Relaxed structures: Ba3B6Ge2O16

Biaxial strain was applied to Ba3B6Ge2O16 in the (001) plane. Positive strain is tensile. The atoms and the rest of the lattice relaxed, so that the only stress is the imposed one.

Ba3B6Ge2O16 (P-1), relaxed in PBEsol (Quantum ESPRESSO):
{"group": "P-1", "cell": {"a": 5.097, "b": 7.646, "c": 8.634, "alpha": 77.32, "beta": 77.24, "gamma": 88.48}, "sites": [["B", "2i", 0.0313, 0.4084, 0.7545], ["B", "2i", 0.0404, 0.1952, 0.0288], ["B", "2i", 0.1972, 0.7448, 0.7041], ["Ba", "1e", 0.5, 0.5, 0], ["Ba", "2i", 0.3846, 0.9204, 0.2565], ["Ge", "2i", 0.2225, 0.3298, 0.4429], ["O", "2i", 0.0559, 0.7954, 0.5677], ["O", "2i", 0.0882, 0.7248, 0.0952], ["O", "2i", 0.1268, 0.8698, 0.8164], ["O", "2i", 0.1364, 0.5615, 0.7974], ["O", "2i", 0.209, 0.5454, 0.3203], ["O", "2i", 0.2352, 0.3229, 0.6453], ["O", "2i", 0.3084, 0.1778, 0.0041], ["O", "2i", 0.492, 0.7844, 0.6336]]}

Ba3B6Ge2O16 (P-1), -2% biaxial strain in the (001) plane, relaxed in PBEsol (Quantum ESPRESSO):
{"group": "P-1", "cell": {"a": 4.995, "b": 7.492, "c": 8.704, "alpha": 77.82, "beta": 77.48, "gamma": 88.49}, "sites": [["B", "2i", 0.03, 0.4053, 0.7538], ["B", "2i", 0.0422, 0.1913, 0.025], ["B", "2i", 0.1912, 0.7471, 0.7078], ["Ba", "1e", 0.5, 0.5, 0], ["Ba", "2i", 0.3754, 0.9236, 0.2576], ["Ge", "2i", 0.2266, 0.3317, 0.443], ["O", "2i", 0.0475, 0.8001, 0.5732], ["O", "2i", 0.0892, 0.7307, 0.0985], ["O", "2i", 0.1252, 0.8735, 0.8212], ["O", "2i", 0.1272, 0.5616, 0.8005], ["O", "2i", 0.2123, 0.5508, 0.3231], ["O", "2i", 0.2415, 0.3223, 0.6439], ["O", "2i", 0.3148, 0.1759, 0.0008], ["O", "2i", 0.4875, 0.7842, 0.637]]}

Ba3B6Ge2O16 (P-1), -1% biaxial strain in the (001) plane, relaxed in PBEsol (Quantum ESPRESSO):
{"group": "P-1", "cell": {"a": 5.046, "b": 7.569, "c": 8.667, "alpha": 77.58, "beta": 77.37, "gamma": 88.49}, "sites": [["B", "2i", 0.0306, 0.4069, 0.7541], ["B", "2i", 0.0414, 0.1933, 0.0268], ["B", "2i", 0.194, 0.746, 0.706], ["Ba", "1e", 0.5, 0.5, 0], ["Ba", "2i", 0.3797, 0.9219, 0.2571], ["Ge", "2i", 0.2248, 0.3308, 0.4429], ["O", "2i", 0.0514, 0.7978, 0.5706], ["O", "2i", 0.0887, 0.7278, 0.097], ["O", "2i", 0.1258, 0.8718, 0.8188], ["O", "2i", 0.1316, 0.5616, 0.799], ["O", "2i", 0.2108, 0.5481, 0.3218], ["O", "2i", 0.2385, 0.3227, 0.6445], ["O", "2i", 0.3117, 0.177, 0.0024], ["O", "2i", 0.4896, 0.7844, 0.6354]]}

Ba3B6Ge2O16 (P-1), +1% biaxial strain in the (001) plane, relaxed in PBEsol (Quantum ESPRESSO):
{"group": "P-1", "cell": {"a": 5.147, "b": 7.722, "c": 8.605, "alpha": 77.03, "beta": 77.1, "gamma": 88.49}, "sites": [["B", "2i", 0.0319, 0.41, 0.7549], ["B", "2i", 0.0391, 0.1971, 0.0309], ["B", "2i", 0.2005, 0.7435, 0.702], ["Ba", "1e", 0.5, 0.5, 0], ["Ba", "2i", 0.3905, 0.9189, 0.2561], ["Ge", "2i", 0.22, 0.3288, 0.4431], ["O", "2i", 0.0602, 0.7933, 0.5649], ["O", "2i", 0.0876, 0.7217, 0.0933], ["O", "2i", 0.1285, 0.8676, 0.8138], ["O", "2i", 0.1414, 0.5613, 0.7956], ["O", "2i", 0.2073, 0.5426, 0.3188], ["O", "2i", 0.2317, 0.3231, 0.6461], ["O", "2i", 0.3048, 0.1784, 0.0062], ["O", "2i", 0.4946, 0.7844, 0.6312]]}

Ba3B6Ge2O16 (P-1), +2% biaxial strain in the (001) plane, relaxed in PBEsol (Quantum ESPRESSO):
{"group": "P-1", "cell": {"a": 5.198, "b": 7.798, "c": 8.58, "alpha": 76.7, "beta": 76.95, "gamma": 88.49}, "sites": [["B", "2i", 0.0325, 0.4115, 0.7554], ["B", "2i", 0.0376, 0.1991, 0.0333], ["B", "2i", 0.2041, 0.7422, 0.6998], ["Ba", "1e", 0.5, 0.5, 0], ["Ba", "2i", 0.3975, 0.9178, 0.2558], ["Ge", "2i", 0.2171, 0.3276, 0.4435], ["O", "2i", 0.0646, 0.7913, 0.562], ["O", "2i", 0.087, 0.7182, 0.0912], ["O", "2i", 0.131, 0.865, 0.8111], ["O", "2i", 0.1469, 0.561, 0.7934], ["O", "2i", 0.2053, 0.5396, 0.3173], ["O", "2i", 0.2277, 0.323, 0.6471], ["O", "2i", 0.3008, 0.1787, 0.0087], ["O", "2i", 0.4973, 0.7845, 0.6283]]}

Ba3B6Ge2O16 (P-1), +2% biaxial strain in the (001) plane, other dimensions held, relaxed in PBEsol (Quantum ESPRESSO):
{"group": "P-1", "cell": {"a": 5.198, "b": 7.798, "c": 8.651, "alpha": 77.09, "beta": 77.0, "gamma": 88.49}, "sites": [["B", "2i", 0.0341, 0.4109, 0.7537], ["B", "2i", 0.0368, 0.2006, 0.0313], ["B", "2i", 0.2073, 0.7408, 0.7013], ["Ba", "1e", 0.5, 0.5, 0], ["Ba", "2i", 0.3966, 0.9179, 0.2549], ["Ge", "2i", 0.2145, 0.3268, 0.4422], ["O", "2i", 0.0678, 0.7911, 0.5647], ["O", "2i", 0.0854, 0.7173, 0.0935], ["O", "2i", 0.1335, 0.8612, 0.8149], ["O", "2i", 0.1531, 0.559, 0.7911], ["O", "2i", 0.2043, 0.5384, 0.3173], ["O", "2i", 0.2246, 0.3198, 0.6451], ["O", "2i", 0.2997, 0.1785, 0.0083], ["O", "2i", 0.5, 0.7847, 0.6308]]}
